Relaxed structures: GaAl7As4Sb4

One point defect at a time was put into GaAl7As4Sb4: Al vacancy (site 1 of 3); Al-on-Sb antisite (next to 4 Al); Al interstitial. The perfect cell has 32 atoms. Its lattice was held, and the atoms relaxed.

A neutral Al vacancy (site 1 of 3) in GaAl7As4Sb4 (R3), 32-atom cell, relaxed in r2SCAN (VASP):
31
Lattice="5.1382 8.8997 0 -10.2765 0 0 5.1382 -2.9666 8.3963" pbc="T T T"
Ga -0.014 5.815 -0.001
Sb 2.565 6.143 0.591
Sb -1.412 8.037 0.581
Sb -1.285 3.663 0.847
Al 0.948 2.37 1.413
Al -3.603 6.825 1.414
Al -2.57 -0.285 1.476
As -0.01 -0.011 1.764
Sb -4.853 3.069 2.502
Al -5.914 0.624 2.742
Al 3.449 4.828 2.754
As -3.997 -0.666 3.605
As 1.436 3.72 3.594
As -2.57 6.086 3.721
Al 0.036 5.915 4.006
Ga -0.112 0.104 4.247
Sb -1.557 2.31 4.566
Sb 2.57 -0.178 4.661
Sb 4.003 6.567 4.749
Al -3.516 0.887 5.621
Al 2.568 2.684 5.663
Al 6.13 5.319 5.684
As 5.128 2.892 5.939
Sb -0.018 5.901 6.649
Al -0.87 3.353 6.919
Al -2.566 -2.442 7.002
Al 3.464 -0.923 7.141
As 1.434 -2.149 7.818
As -2.571 -0.148 7.817
As 1.137 2.238 7.768
Al -0.009 -0.047 8.275

A neutral Al vacancy (site 1 of 3) in GaAl7As4Sb4 (R3), 32-atom cell, relaxed in PBEsol (VASP):
31
Lattice="5.1064 8.8445 0 -10.2128 0 0 5.1064 -2.9482 8.3429" pbc="T T T"
Ga -0.027 5.754 0.011
Sb 2.546 6.089 0.58
Sb -1.382 7.997 0.593
Sb -1.354 3.658 0.927
Al 0.932 2.36 1.387
Al -3.595 6.758 1.401
Al -2.556 -0.269 1.472
As -0.007 -0.013 1.708
Sb -4.708 3.078 2.532
Al -5.855 0.655 2.747
Al 3.456 4.776 2.727
As -3.94 -0.686 3.602
As 1.415 3.678 3.571
As -2.555 6.009 3.682
Al 0.037 5.862 3.964
Ga -0.113 0.141 4.204
Sb -1.572 2.359 4.443
Sb 2.552 -0.172 4.632
Sb 3.976 6.548 4.698
Al -3.476 0.881 5.59
Al 2.552 2.651 5.62
Al 6.106 5.263 5.647
As 5.096 2.864 5.885
Sb -0.038 5.874 6.631
Al -0.884 3.32 6.841
Al -2.548 -2.436 6.955
Al 3.422 -0.884 7.125
As 1.139 2.208 7.716
As 1.387 -2.158 7.78
As -2.553 -0.121 7.781
Al -0.015 -0.051 8.24

A neutral Al-on-Sb antisite (next to 4 Al) in GaAl7As4Sb4 (R3), 32-atom cell, relaxed in r2SCAN (VASP):
{"group": "R3", "cell": {"a": 10.276, "c": 25.189}, "sites": [["Al", "3a", 0, 0, 0.0536], ["Al", "3a", 0, 0, 0.1631], ["Al", "3a", 0, 0, 0.6765], ["Al", "9b", 0.0278, 0.2643, 0.4403], ["Al", "9b", 0.0357, 0.2727, 0.9425], ["Al", "9b", 0.1145, 0.7305, 0.2218], ["Al", "9b", 0.1163, 0.7231, 0.7261], ["As", "3a", 0, 0, 0.4301], ["As", "3a", 0, 0, 0.9429], ["As", "9b", 0.0159, 0.2538, 0.1862], ["As", "9b", 0.0193, 0.2582, 0.6904], ["Ga", "3a", 0, 0, 0.3328], ["Ga", "3a", 0, 0, 0.8392], ["Sb", "3a", 0, 0, 0.5721], ["Sb", "9b", 0.0926, 0.6868, 0.9776], ["Sb", "9b", 0.1024, 0.698, 0.4783]]}

A neutral Al-on-Sb antisite (next to 4 Al) in GaAl7As4Sb4 (R3), 32-atom cell, relaxed in PBEsol (VASP):
{"group": "R3", "cell": {"a": 10.213, "c": 25.029}, "sites": [["Al", "3a", 0, 0, 0.3225], ["Al", "3a", 0, 0, 0.839], ["Al", "3a", 0, 0, 0.9482], ["Al", "9b", 0.0485, 0.5984, 0.1114], ["Al", "9b", 0.0574, 0.7836, 0.9393], ["Al", "9b", 0.0935, 0.4053, 0.227], ["Al", "9b", 0.0966, 0.3948, 0.725], ["As", "3a", 0, 0, 0.0566], ["As", "3a", 0, 0, 0.5675], ["As", "9b", 0.0922, 0.4094, 0.9769], ["As", "9b", 0.093, 0.4177, 0.4812], ["Ga", "3a", 0, 0, 0.1607], ["Ga", "3a", 0, 0, 0.6661], ["Sb", "3a", 0, 0, 0.4281], ["Sb", "9b", 0.0183, 0.7577, 0.6881], ["Sb", "9b", 0.035, 0.7706, 0.188]]}

A neutral Al interstitial in GaAl7As4Sb4 (R3), 32-atom cell, relaxed in r2SCAN (VASP):
33
Lattice="5.1382 8.8997 0 -10.2765 0 0 5.1382 -2.9666 8.3963" pbc="T T T"
Sb 2.633 6.251 0.631
Sb -1.373 8.123 0.596
Sb -0.933 3.726 0.671
Al -3.536 6.858 1.36
Al 1.109 2.331 1.516
Al -2.447 -0.164 1.726
As 0.09 -0.014 1.747
Sb -5.204 3.038 2.492
Al -2.571 3.44 2.735
Al -5.952 0.482 2.873
Al 3.321 4.979 2.953
As -2.542 5.785 3.404
As -4 -0.77 3.648
As 1.356 3.733 3.639
Al -0.054 5.869 3.861
Ga -0.035 -0.027 4.187
Sb 2.507 0.149 4.819
Sb -1.751 1.922 4.818
Sb 4.201 6.508 4.911
Al 6.235 4.846 5.172
Al 2.514 2.621 5.663
Al -3.928 0.619 5.821
As 5.013 2.802 5.931
Sb 0.052 5.899 6.498
Al -0.835 3.32 6.881
Al -2.483 -2.39 7.044
Al 3.738 -0.762 6.975
Al 7.622 5.384 7.166
As 1.171 2.335 7.8
As -2.546 -0.124 7.883
Al -0.027 0.158 8.282
Ga 5.223 3.069 8.346
As 1.776 -1.606 8.382

A neutral Al interstitial in GaAl7As4Sb4 (R3), 32-atom cell, relaxed in PBEsol (VASP):
33
Lattice="5.1064 8.8445 0 -10.2128 0 0 5.1064 -2.9482 8.3429" pbc="T T T"
As -3.318 1.405 0.019
Sb 2.669 6.208 0.648
Sb -1.322 8.109 0.583
Sb -0.9 3.735 0.679
Al -3.503 6.824 1.329
Al 1.142 2.294 1.517
As 0.099 -0.01 1.647
Al -2.419 -0.134 1.744
Sb -5.209 3.037 2.495
Al -2.574 3.429 2.703
Al -5.898 0.477 2.885
Al 3.223 4.94 2.993
As -2.531 5.811 3.391
As -3.931 -0.806 3.648
As 1.255 3.645 3.655
Al -0.059 5.818 3.779
Ga -0.065 -0.011 4.101
Sb 2.466 0.113 4.781
Sb -1.802 1.893 4.787
Sb 4.189 6.478 4.891
Al 6.205 4.766 5.097
Al 2.492 2.602 5.63
Al -3.975 0.559 5.808
As 4.977 2.759 5.878
Sb 0.062 5.838 6.433
Al -0.788 3.27 6.831
Al 3.757 -0.749 6.926
Al -2.482 -2.332 7.004
Al 7.548 5.344 7.131
As -2.547 -0.044 7.845
As 1.228 2.281 7.771
Al -0.044 0.161 8.213
Ga 5.242 3.081 8.289
